Computed properties of Ba3GeN (Pm-3m)

Ba3GeN was modelled from Ba3SnN (Pm-3m) by replacing Sn by Ge.

We optimised the atoms and lattice with plane-wave r2SCAN in our DFT code, keeping the symmetry. For comparison we relaxed it with PBEsol (our DFT code).

Computing times, on virtual CPUs of a shared AMD EPYC server
Method | k-points | One run
r2SCAN (our DFT code) | 6×6×6 | 25 s on 1 CPU
PBEsol (our DFT code) | 6×6×6 | 14 s on 1 CPU
LAK (VASP) | 6×6×6 | not given
HSE06 (our DFT code) | 5×5×5 | 35 s on 2 CPUs
HISS (our DFT code) | 5×5×5 | 32 s on 2 CPUs
One run is the wall time to compute the 5-atom cell from scratch, at fixed geometry with those k-points, plus any analysis of its bands, orbitals and charges, which differs between methods.

A machine-learned potential finds that this structure, once disturbed, distorts and gains at least 28 meV per atom. The plasma energy is the unscreened one, from the bands' slopes on the Fermi surface, which was sampled on a fine grid of its own, and not on the k-mesh. It is not the plasmon's energy, which is shifted by transitions between bands. Among metals that have been measured, Drude fits to optical data mostly come within 10% of such values for simple and noble metals. They are up to about 40% lower for transition metals and their compounds, and lower still for strongly correlated ones. The product ρλ of resistivity and mean free path follows from the Fermi surface alone, which was sampled on a fine grid of its own, and not on the k-mesh. It assumes one mean free path λ for all electrons, and gives neither ρ nor λ by itself. The smaller it is, the less resistivity a thin film's or wire's surfaces add. As a guide to real films it is rough: among metals that have been measured, fits to resistivity against thickness match it for some, and are larger for most, at times tenfold.

Method | Formation energy (eV/atom) | Volume per atom (Å³) | Drude plasma energy (mean over directions), in eV | Resistivity times mean free path, ρλ (mean over directions), in 10⁻¹⁶ Ω m²
r2SCAN | −0.538 | 32.35 | 2.83 | 16.2
PBEsol | −0.464 | 30.99 | 3.03 | 15.2

It has no band gap in r2SCAN, and the states at the Fermi level are mainly Ge p and N p. It has none in HSE06 or HISS either. VdW-DF2 in the program VASP disagrees on the volume per atom, giving 35.08 Å³.

At 0 K, PBEsol finds it unstable, with imaginary vibration at the zone centre (down to 101i cm⁻¹), though vdW-DF2 in the program VASP finds no imaginary vibration at the zone centre.

The crystal is cubic, Pm-3m (No. 221), with a = 5.449 Å. Its sites are N 1b (1/2, 1/2, 1/2); Ge 1a (0, 0, 0); Ba 3c (0, 1/2, 1/2).